Relaxed structures: Mo4S2Se3Te3

One point defect at a time was put into Mo4S2Se3Te3: S vacancy (site 2 of 2); Te vacancy (site 2 of 3). The perfect cell has 36 atoms. Its lattice was held, and the atoms relaxed.

Mo4S2Se3Te3 (P3m1), relaxed in r2SCAN+rVV10 (VASP):
{"group": "P3m1", "cell": {"a": 3.356, "c": 26.721}, "sites": [["Mo", "1b", "1/3", "2/3", 0.3667], ["Mo", "1b", "1/3", "2/3", 0.8739], ["Mo", "1c", "2/3", "1/3", 0.1331], ["Mo", "1c", "2/3", "1/3", 0.6252], ["S", "1c", "2/3", "1/3", 0.3111], ["S", "1c", "2/3", "1/3", 0.8182], ["Se", "1b", "1/3", "2/3", 0.1941], ["Se", "1c", "2/3", "1/3", 0.4287], ["Se", "1c", "2/3", "1/3", 0.9359], ["Te", "1b", "1/3", "2/3", 0.0627], ["Te", "1b", "1/3", "2/3", 0.5552], ["Te", "1b", "1/3", "2/3", 0.6953]]}

A neutral S vacancy (site 2 of 2) in Mo4S2Se3Te3 (P3m1), 36-atom cell, spin-polarized, relaxed in r2SCAN+rVV10 (VASP):
{"group": "P31m", "cell": {"a": 5.814, "c": 26.721}, "sites": [["Mo", "1a", 0, 0, 0.1339], ["Mo", "1a", 0, 0, 0.6253], ["Mo", "2b", "1/3", "2/3", 0.1337], ["Mo", "2b", "1/3", "2/3", 0.6254], ["Mo", "3c", 0, 0.3333, 0.3666], ["Mo", "3c", 0, 0.3521, 0.8736], ["S", "1a", 0, 0, 0.311], ["S", "2b", "1/3", "2/3", 0.311], ["S", "2b", "1/3", "2/3", 0.8179], ["Se", "1a", 0, 0, 0.4286], ["Se", "1a", 0, 0, 0.9288], ["Se", "2b", "1/3", "2/3", 0.4286], ["Se", "2b", "1/3", "2/3", 0.9376], ["Se", "3c", 0, 0.3336, 0.1946], ["Te", "3c", 0, 0.3327, 0.0632], ["Te", "3c", 0, 0.333, 0.6955], ["Te", "3c", 0, 0.3334, 0.5554]]}

A neutral S vacancy (site 2 of 2) in Mo4S2Se3Te3 (P3m1), 36-atom cell, spin-polarized, relaxed in rev-vdW-DF2 (VASP):
{"group": "P31m", "cell": {"a": 5.803, "c": 26.492}, "sites": [["Mo", "1a", 0, 0, 0.1335], ["Mo", "1a", 0, 0, 0.6253], ["Mo", "2b", "1/3", "2/3", 0.1332], ["Mo", "2b", "1/3", "2/3", 0.6253], ["Mo", "3c", 0, 0.3333, 0.3668], ["Mo", "3c", 0, 0.3505, 0.8736], ["S", "1a", 0, 0, 0.3104], ["S", "2b", "1/3", "2/3", 0.3104], ["S", "2b", "1/3", "2/3", 0.817], ["Se", "1a", 0, 0, 0.4301], ["Se", "1a", 0, 0, 0.9307], ["Se", "2b", "1/3", "2/3", 0.4301], ["Se", "2b", "1/3", "2/3", 0.9386], ["Se", "3c", 0, 0.3336, 0.1954], ["Te", "3c", 0, 0.3325, 0.0615], ["Te", "3c", 0, 0.333, 0.6967], ["Te", "3c", 0, 0.3334, 0.554]]}

A neutral Te vacancy (site 2 of 3) in Mo4S2Se3Te3 (P3m1), 36-atom cell, relaxed in r2SCAN+rVV10 (VASP):
{"group": "P31m", "cell": {"a": 5.814, "c": 26.721}, "sites": [["Mo", "1a", 0, 0, 0.3667], ["Mo", "1a", 0, 0, 0.8732], ["Mo", "2b", "1/3", "2/3", 0.3666], ["Mo", "2b", "1/3", "2/3", 0.8732], ["Mo", "3c", 0, 0.6667, 0.1327], ["Mo", "3c", 0, 0.6792, 0.626], ["S", "3c", 0, 0.6667, 0.3109], ["S", "3c", 0, 0.667, 0.8175], ["Se", "1a", 0, 0, 0.1937], ["Se", "2b", "1/3", "2/3", 0.1937], ["Se", "3c", 0, 0.6664, 0.4286], ["Se", "3c", 0, "2/3", 0.9352], ["Te", "1a", 0, 0, 0.0623], ["Te", "1a", 0, 0, 0.5546], ["Te", "2b", "1/3", "2/3", 0.0623], ["Te", "2b", "1/3", "2/3", 0.5579], ["Te", "2b", "1/3", "2/3", 0.6961]]}

A neutral Te vacancy (site 2 of 3) in Mo4S2Se3Te3 (P3m1), 36-atom cell, relaxed in rev-vdW-DF2 (VASP):
{"group": "P31m", "cell": {"a": 5.803, "c": 26.492}, "sites": [["Mo", "1a", 0, 0, 0.3668], ["Mo", "1a", 0, 0, 0.8734], ["Mo", "2b", "1/3", "2/3", 0.3668], ["Mo", "2b", "1/3", "2/3", 0.8734], ["Mo", "3c", 0, 0.6667, 0.1324], ["Mo", "3c", 0, 0.678, 0.6259], ["S", "3c", 0, 0.6667, 0.3103], ["S", "3c", 0, 0.667, 0.8168], ["Se", "1a", 0, 0, 0.1946], ["Se", "2b", "1/3", "2/3", 0.1946], ["Se", "3c", 0, 0.6664, 0.43], ["Se", "3c", 0, 0.6667, 0.9366], ["Te", "1a", 0, 0, 0.0607], ["Te", "1a", 0, 0, 0.5533], ["Te", "2b", "1/3", "2/3", 0.0607], ["Te", "2b", "1/3", "2/3", 0.5564], ["Te", "2b", "1/3", "2/3", 0.6973]]}
